Cubic Sr2Ge from first principles

The starting structure is a calculated one from the Alexandria database (agm002152775).

VASP relaxed the cell in r2SCAN, with PBE PAW potentials (Ge_d, Sr_sv), a 500 eV cutoff, Gaussian smearing of 0.02 eV. That geometry also served for the hybrid HSE06 (VASP).

Computing times, on virtual CPUs of a shared Intel Xeon server
Method | k-points | One run
r2SCAN (VASP) | 6×6×6 | not given
GLLB-SC (GPAW) | 6×6×6 | 30 s on 1 CPU
MGGAC (VASP) | 6×6×6 | not given
MN12-SX (VASP) | 4×4×4 | not given
HSE06 (VASP) | 4×4×4 | not given
One run is the wall time to compute the 3-atom cell from scratch, at fixed geometry with those k-points, plus any analysis of its bands, orbitals and charges, which differs between methods.

A mobility here is the drift mobility that phonons alone allow, with no impurities, defects or alloy disorder; a Hall mobility can be 0.6 to 2 times that. It is from the Boltzmann equation at the r2SCAN geometry, with bands fitted to a separate HSE06 run and spin–orbit coupling added. The phonons and couplings are PBEsol's, as the program for them takes no meta-GGA. The phonons are adjusted to match the speeds of sound and zone-centre vibrations of r2SCAN (VASP), and PBEsol's permittivity is lowered by a rule tuned to measured ones. In tests with r2SCAN the mobility was 0.7 to 1.2 times the highest measured one for the purest crystals (Si, Ge, GaAs and InP). Across 33 crystals this ratio was typically 1.3, as it was with PBEsol, and between 0.8 and 5 in four cases out of five. A change of under about 10% can be numerical. For holes, two kinds of valley lie so close in energy that HSE06's usual error could change the mobility greatly.

The crystal is cubic (Fm-3m). Its primitive cell in POSCAR format:
Sr2Ge
1.0
4.4158 1.5612 -2.7041
4.4158 1.5612 2.7041
4.4158 -3.1224 0
Ge Sr
1 2
Direct
0 0 0
0.25 0.25 0.25
0.75 0.75 0.75

Band gap (eV): r2SCAN gives 0.55, HSE06 gives 0.77
Formation energy (eV/atom): r2SCAN gives −0.644
Volume per atom (Å³): r2SCAN gives 37.28
Electron mobility at 300 K (mean over directions), in cm²/(V s): r2SCAN gives 56.3

In r2SCAN the gap is direct; the valence edge is mainly Ge p; the conduction edge is mainly Sr d and Sr p. GLLB-SC in the program GPAW disagrees on the band gap, giving 1.15 eV. LDA in the program GPAW disagrees on the band gap, giving 0.21 eV.

A sample of this composition has been made, with a cell that fits Pnma (quoted by Freccero et al., 2023).

At 0 K, r2SCAN finds no imaginary vibration at the zone centre.